Relaxed structures: PdNi3Au3In5

In PdNi3Au3In5, every Ni atom was replaced by Co, Cu or Ag. Each began in the structure of PdNi3Au3In5, and the atoms and the lattice relaxed within its symmetry.

PdNi3Au3In5 (P3m1), unstable to distortion according to a learned potential, relaxed in PBEsol (VASP):
{"group": "P3m1", "cell": {"a": 5.342, "c": 9.072}, "sites": [["Au", "3d", 0.3332, 0.1666, 0.985], ["In", "1a", 0, 0, 0.7212], ["In", "1b", "1/3", "2/3", 0.1287], ["In", "1b", "1/3", "2/3", 0.486], ["In", "1c", "2/3", "1/3", 0.2652], ["In", "1c", "2/3", "1/3", 0.7166], ["Ni", "3d", 0.3222, 0.1611, 0.4912], ["Pd", "1a", 0, 0, 0.2537]]}

PdNi3Au3In5 (P3m1), unstable to distortion according to a learned potential, relaxed in LDA (our DFT code):
{"group": "P3m1", "cell": {"a": 5.29, "c": 8.965}, "sites": [["Au", "3d", 0.3333, 0.1666, 0.9851], ["In", "1a", 0, 0, 0.7209], ["In", "1b", "1/3", "2/3", 0.1287], ["In", "1b", "1/3", "2/3", 0.4848], ["In", "1c", "2/3", "1/3", 0.2659], ["In", "1c", "2/3", "1/3", 0.7161], ["Ni", "3d", 0.3221, 0.1611, 0.4914], ["Pd", "1a", 0, 0, 0.2542]]}

PdNi3Au3In5 (P3m1), unstable to distortion according to a learned potential, relaxed in SG4 (VASP):
{"group": "P3m1", "cell": {"a": 5.337, "c": 9.072}, "sites": [["Au", "3d", 0.3332, 0.1666, 0.9849], ["In", "1a", 0, 0, 0.7212], ["In", "1b", "1/3", "2/3", 0.1296], ["In", "1b", "1/3", "2/3", 0.4881], ["In", "1c", "2/3", "1/3", 0.264], ["In", "1c", "2/3", "1/3", 0.7171], ["Ni", "3d", 0.3229, 0.1615, 0.4908], ["Pd", "1a", 0, 0, 0.2531]]}

PdNi3Au3In5 (P3m1), unstable to distortion according to a learned potential, relaxed in HSE06 (our DFT code):
{"group": "P3m1", "cell": {"a": 5.386, "c": 9.134}, "sites": [["Au", "3d", 0.3334, 0.1667, 0.9835], ["In", "1a", 0, 0, 0.7195], ["In", "1b", "1/3", "2/3", 0.1276], ["In", "1b", "1/3", "2/3", 0.488], ["In", "1c", "2/3", "1/3", 0.2678], ["In", "1c", "2/3", "1/3", 0.7146], ["Ni", "3d", 0.3228, 0.1614, 0.493], ["Pd", "1a", 0, 0, 0.2529]]}

PdCo3Au3In5 (P3m1), spin-polarized, unstable to distortion according to a learned potential, relaxed in PBEsol (VASP):
{"group": "P3m1", "cell": {"a": 5.317, "c": 9.148}, "sites": [["Au", "3d", 0.3338, 0.1669, 0.9845], ["Co", "3d", 0.3117, 0.1559, 0.4898], ["In", "1a", 0, 0, 0.7232], ["In", "1b", "1/3", "2/3", 0.1305], ["In", "1b", "1/3", "2/3", 0.4904], ["In", "1c", "2/3", "1/3", 0.2674], ["In", "1c", "2/3", "1/3", 0.7135], ["Pd", "1a", 0, 0, 0.2523]]}

PdCo3Au3In5 (P3m1), spin-polarized, unstable to distortion according to a learned potential, relaxed in LDA (our DFT code):
{"group": "P3m1", "cell": {"a": 5.268, "c": 9.028}, "sites": [["Au", "3d", 0.334, 0.167, 0.9846], ["Co", "3d", 0.3102, 0.1551, 0.4898], ["In", "1a", 0, 0, 0.7228], ["In", "1b", "1/3", "2/3", 0.1302], ["In", "1b", "1/3", "2/3", 0.49], ["In", "1c", "2/3", "1/3", 0.2696], ["In", "1c", "2/3", "1/3", 0.7115], ["Pd", "1a", 0, 0, 0.2526]]}

PdCo3Au3In5 (P3m1), spin-polarized, unstable to distortion according to a learned potential, relaxed in HSE06 (our DFT code):
{"group": "P3m1", "cell": {"a": 5.405, "c": 9.44}, "sites": [["Au", "3d", 0.3333, 0.1666, 0.9851], ["Co", "3d", 0.3335, 0.1668, 0.4911], ["In", "1a", 0, 0, 0.7301], ["In", "1b", "1/3", "2/3", 0.129], ["In", "1b", "1/3", "2/3", 0.4807], ["In", "1c", "2/3", "1/3", 0.2536], ["In", "1c", "2/3", "1/3", 0.7296], ["Pd", "1a", 0, 0, 0.2482]]}

PdCu3Au3In5 (P3m1), unstable to distortion according to a learned potential, relaxed in PBEsol (VASP):
{"group": "P3m1", "cell": {"a": 5.403, "c": 9.146}, "sites": [["Au", "3d", 0.3327, 0.1664, 0.9895], ["Cu", "3d", 0.3262, 0.1631, 0.4916], ["In", "1a", 0, 0, 0.7286], ["In", "1b", "1/3", "2/3", 0.1189], ["In", "1b", "1/3", "2/3", 0.4678], ["In", "1c", "2/3", "1/3", 0.2584], ["In", "1c", "2/3", "1/3", 0.7261], ["Pd", "1a", 0, 0, 0.2568]]}

PdCu3Au3In5 (P3m1), unstable to distortion according to a learned potential, relaxed in LDA (our DFT code):
{"group": "P3m1", "cell": {"a": 5.349, "c": 9.032}, "sites": [["Au", "3d", 0.3328, 0.1664, 0.9898], ["Cu", "3d", 0.3262, 0.1631, 0.4921], ["In", "1a", 0, 0, 0.7281], ["In", "1b", "1/3", "2/3", 0.1177], ["In", "1b", "1/3", "2/3", 0.4659], ["In", "1c", "2/3", "1/3", 0.2595], ["In", "1c", "2/3", "1/3", 0.7254], ["Pd", "1a", 0, 0, 0.2579]]}

PdCu3Au3In5 (P3m1), unstable to distortion according to a learned potential, relaxed in HSE06 (our DFT code):
{"group": "P3m1", "cell": {"a": 5.47, "c": 9.242}, "sites": [["Au", "3d", 0.3328, 0.1664, 0.99], ["Cu", "3d", 0.3275, 0.1637, 0.4929], ["In", "1a", 0, 0, 0.7299], ["In", "1b", "1/3", "2/3", 0.1107], ["In", "1b", "1/3", "2/3", 0.4672], ["In", "1c", "2/3", "1/3", 0.2581], ["In", "1c", "2/3", "1/3", 0.728], ["Pd", "1a", 0, 0, 0.2575]]}

PdAg3Au3In5 (P3m1), unstable to distortion according to a learned potential, relaxed in PBEsol (VASP):
{"group": "P3m1", "cell": {"a": 5.572, "c": 9.421}, "sites": [["Ag", "3d", 0.3314, 0.1657, 0.5022], ["Au", "3d", 0.3316, 0.1658, 0], ["In", "1a", 0, 0, 0.7507], ["In", "1b", "1/3", "2/3", 0.087], ["In", "1b", "1/3", "2/3", 0.3995], ["In", "1c", "2/3", "1/3", 0.2522], ["In", "1c", "2/3", "1/3", 0.7508], ["Pd", "1a", 0, 0, 0.2533]]}

PdAg3Au3In5 (P3m1), unstable to distortion according to a learned potential, relaxed in LDA (our DFT code):
{"group": "P3m1", "cell": {"a": 5.516, "c": 9.299}, "sites": [["Ag", "3d", 0.3315, 0.1658, 0.5015], ["Au", "3d", 0.3317, 0.1659, 0.9996], ["In", "1a", 0, 0, 0.7496], ["In", "1b", "1/3", "2/3", 0.0896], ["In", "1b", "1/3", "2/3", 0.4025], ["In", "1c", "2/3", "1/3", 0.2523], ["In", "1c", "2/3", "1/3", 0.7498], ["Pd", "1a", 0, 0, 0.253]]}

PdAg3Au3In5 (P3m1), unstable to distortion according to a learned potential, relaxed in SG4 (VASP):
{"group": "P3m1", "cell": {"a": 5.563, "c": 9.434}, "sites": [["Ag", "3d", 0.3315, 0.1658, 0.5023], ["Au", "3d", 0.3317, 0.1658, 0.9999], ["In", "1a", 0, 0, 0.7508], ["In", "1b", "1/3", "2/3", 0.087], ["In", "1b", "1/3", "2/3", 0.3995], ["In", "1c", "2/3", "1/3", 0.2521], ["In", "1c", "2/3", "1/3", 0.751], ["Pd", "1a", 0, 0, 0.253]]}

PdAg3Au3In5 (P3m1), unstable to distortion according to a learned potential, relaxed in HSE06 (our DFT code):
{"group": "P3m1", "cell": {"a": 5.645, "c": 9.539}, "sites": [["Ag", "3d", 0.3317, 0.1658, 0.5051], ["Au", "3d", 0.3317, 0.1658, 0.0018], ["In", "1a", 0, 0, 0.7542], ["In", "1b", "1/3", "2/3", 0.0742], ["In", "1b", "1/3", "2/3", 0.3882], ["In", "1c", "2/3", "1/3", 0.2529], ["In", "1c", "2/3", "1/3", 0.7544], ["Pd", "1a", 0, 0, 0.2557]]}

PdAg3Au3In5 (P3m1), held on the lattice of PdNi3Au3In5, relaxed in r2SCAN (our DFT code):
{"group": "P3m1", "cell": {"a": 5.375, "c": 9.138}, "sites": [["Ag", "3d", 0.3323, 0.1661, 0.5035], ["Au", "3d", 0.3322, 0.1661, 0.997], ["In", "1a", 0, 0, 0.7486], ["In", "1b", "1/3", "2/3", 0.0935], ["In", "1b", "1/3", "2/3", 0.402], ["In", "1c", "2/3", "1/3", 0.2523], ["In", "1c", "2/3", "1/3", 0.7489], ["Pd", "1a", 0, 0, 0.2533]]}

PdAg3Au3In5 (P3m1), held on the lattice of PdNi3Au3In5, relaxed in PBEsol (VASP):
{"group": "P3m1", "cell": {"a": 5.342, "c": 9.072}, "sites": [["Ag", "3d", 0.3321, 0.1661, 0.5028], ["Au", "3d", 0.3322, 0.1661, 0.9965], ["In", "1a", 0, 0, 0.7476], ["In", "1b", "1/3", "2/3", 0.0965], ["In", "1b", "1/3", "2/3", 0.4058], ["In", "1c", "2/3", "1/3", 0.2521], ["In", "1c", "2/3", "1/3", 0.7479], ["Pd", "1a", 0, 0, 0.2524]]}

PdAg3Au3In5 (P3m1), held on the lattice of PdNi3Au3In5, relaxed in LDA (our DFT code):
{"group": "P3m1", "cell": {"a": 5.29, "c": 8.966}, "sites": [["Ag", "3d", 0.3322, 0.1661, 0.5024], ["Au", "3d", 0.3323, 0.1661, 0.9962], ["In", "1a", 0, 0, 0.747], ["In", "1b", "1/3", "2/3", 0.0981], ["In", "1b", "1/3", "2/3", 0.4073], ["In", "1c", "2/3", "1/3", 0.2522], ["In", "1c", "2/3", "1/3", 0.7473], ["Pd", "1a", 0, 0, 0.2523]]}

PdAg3Au3In5 (P3m1), held on the lattice of PdNi3Au3In5, relaxed in HSE06 (our DFT code):
{"group": "P3m1", "cell": {"a": 5.386, "c": 9.134}, "sites": [["Ag", "3d", 0.3324, 0.1662, 0.5041], ["Au", "3d", 0.3323, 0.1662, 0.9971], ["In", "1a", 0, 0, 0.7492], ["In", "1b", "1/3", "2/3", 0.0905], ["In", "1b", "1/3", "2/3", 0.4016], ["In", "1c", "2/3", "1/3", 0.2523], ["In", "1c", "2/3", "1/3", 0.7496], ["Pd", "1a", 0, 0, 0.2532]]}
